Relaxed structures: PdNb2Se6

Biaxial strain was applied to PdNb2Se6 in the (100) plane. Positive strain is tensile. Indices refer to the conventional cell of the ordered crystal (C2/m). The atoms and the rest of the lattice relaxed, so that the only stress is the imposed one.

PdNb2Se6 (C2/m), -1.5% biaxial strain in the (100) plane, relaxed in r2SCAN+D3(BJ) (VASP):
{"group": "C2/m", "cell": {"a": 13.484, "b": 3.485, "c": 8.483, "beta": 104.23}, "sites": [["Nb", "4i", 0.1826, 0.5, 0.3562], ["Pd", "2a", 0, 0, 0], ["Se", "4i", 0.0339, 0, 0.3067], ["Se", "4i", 0.1379, 0.5, 0.0352], ["Se", "4i", 0.1794, 0.5, 0.6581]]}

PdNb2Se6 (C2/m), -1.5% biaxial strain in the (100) plane, relaxed in rev-vdW-DF2 (VASP):
{"group": "C2/m", "cell": {"a": 13.413, "b": 3.459, "c": 8.452, "beta": 102.93}, "sites": [["Nb", "4i", 0.1847, 0.5, 0.3595], ["Pd", "2a", 0, 0, 0], ["Se", "4i", 0.0337, 0, 0.3094], ["Se", "4i", 0.1414, 0.5, 0.0377], ["Se", "4i", 0.1756, 0.5, 0.6616]]}

PdNb2Se6 (C2/m), -0.75% biaxial strain in the (100) plane, relaxed in r2SCAN+D3(BJ) (VASP):
{"group": "C2/m", "cell": {"a": 13.417, "b": 3.511, "c": 8.549, "beta": 104.75}, "sites": [["Nb", "4i", 0.1825, 0.5, 0.3556], ["Pd", "2a", 0, 0, 0], ["Se", "4i", 0.0335, 0, 0.3044], ["Se", "4i", 0.1383, 0.5, 0.0364], ["Se", "4i", 0.1788, 0.5, 0.6552]]}

PdNb2Se6 (C2/m), -0.75% biaxial strain in the (100) plane, relaxed in rev-vdW-DF2 (VASP):
{"group": "C2/m", "cell": {"a": 13.344, "b": 3.485, "c": 8.516, "beta": 103.5}, "sites": [["Nb", "4i", 0.1846, 0.5, 0.3588], ["Pd", "2a", 0, 0, 0], ["Se", "4i", 0.0332, 0, 0.307], ["Se", "4i", 0.1418, 0.5, 0.0386], ["Se", "4i", 0.1751, 0.5, 0.6586]]}

PdNb2Se6 (C2/m), +0.75% biaxial strain in the (100) plane, relaxed in r2SCAN+D3(BJ) (VASP):
{"group": "C2/m", "cell": {"a": 13.305, "b": 3.564, "c": 8.679, "beta": 105.83}, "sites": [["Nb", "4i", 0.1822, 0.5, 0.3545], ["Pd", "2a", 0, 0, 0], ["Se", "4i", 0.0326, 0, 0.3001], ["Se", "4i", 0.1387, 0.5, 0.0389], ["Se", "4i", 0.178, 0.5, 0.6498]]}

PdNb2Se6 (C2/m), +0.75% biaxial strain in the (100) plane, relaxed in rev-vdW-DF2 (VASP):
{"group": "C2/m", "cell": {"a": 13.215, "b": 3.538, "c": 8.645, "beta": 104.59}, "sites": [["Nb", "4i", 0.1845, 0.5, 0.3579], ["Pd", "2a", 0, 0, 0], ["Se", "4i", 0.0325, 0, 0.3024], ["Se", "4i", 0.1425, 0.5, 0.0409], ["Se", "4i", 0.1741, 0.5, 0.6533]]}

PdNb2Se6 (C2/m), +1.5% biaxial strain in the (100) plane, relaxed in r2SCAN+D3(BJ) (VASP):
{"group": "C2/m", "cell": {"a": 13.255, "b": 3.591, "c": 8.745, "beta": 106.42}, "sites": [["Nb", "4i", 0.182, 0.5, 0.3539], ["Pd", "2a", 0, 0, 0], ["Se", "4i", 0.0322, 0, 0.298], ["Se", "4i", 0.139, 0.5, 0.0402], ["Se", "4i", 0.1776, 0.5, 0.6471]]}

PdNb2Se6 (C2/m), +1.5% biaxial strain in the (100) plane, relaxed in rev-vdW-DF2 (VASP):
{"group": "C2/m", "cell": {"a": 13.16, "b": 3.564, "c": 8.71, "beta": 105.18}, "sites": [["Nb", "4i", 0.1845, 0.5, 0.3576], ["Pd", "2a", 0, 0, 0], ["Se", "4i", 0.0321, 0, 0.3002], ["Se", "4i", 0.1427, 0.5, 0.0422], ["Se", "4i", 0.1738, 0.5, 0.6507]]}

PdNb2Se6 (C2/m), +1.5% biaxial strain in the (100) plane, other dimensions held, relaxed in r2SCAN+D3(BJ) (VASP):
{"group": "C2/m", "cell": {"a": 13.37, "b": 3.591, "c": 8.743, "beta": 105.49}, "sites": [["Nb", "4i", 0.1822, 0.5, 0.3544], ["Pd", "2a", 0, 0, 0], ["Se", "4i", 0.0339, 0, 0.299], ["Se", "4i", 0.1377, 0.5, 0.0403], ["Se", "4i", 0.1787, 0.5, 0.6485]]}

PdNb2Se6 (C2/m), +1.5% biaxial strain in the (100) plane, other dimensions held, relaxed in rev-vdW-DF2 (VASP):
{"group": "C2/m", "cell": {"a": 13.288, "b": 3.564, "c": 8.709, "beta": 104.25}, "sites": [["Nb", "4i", 0.1848, 0.5, 0.3583], ["Pd", "2a", 0, 0, 0], ["Se", "4i", 0.0339, 0, 0.3012], ["Se", "4i", 0.1413, 0.5, 0.0425], ["Se", "4i", 0.175, 0.5, 0.6524]]}
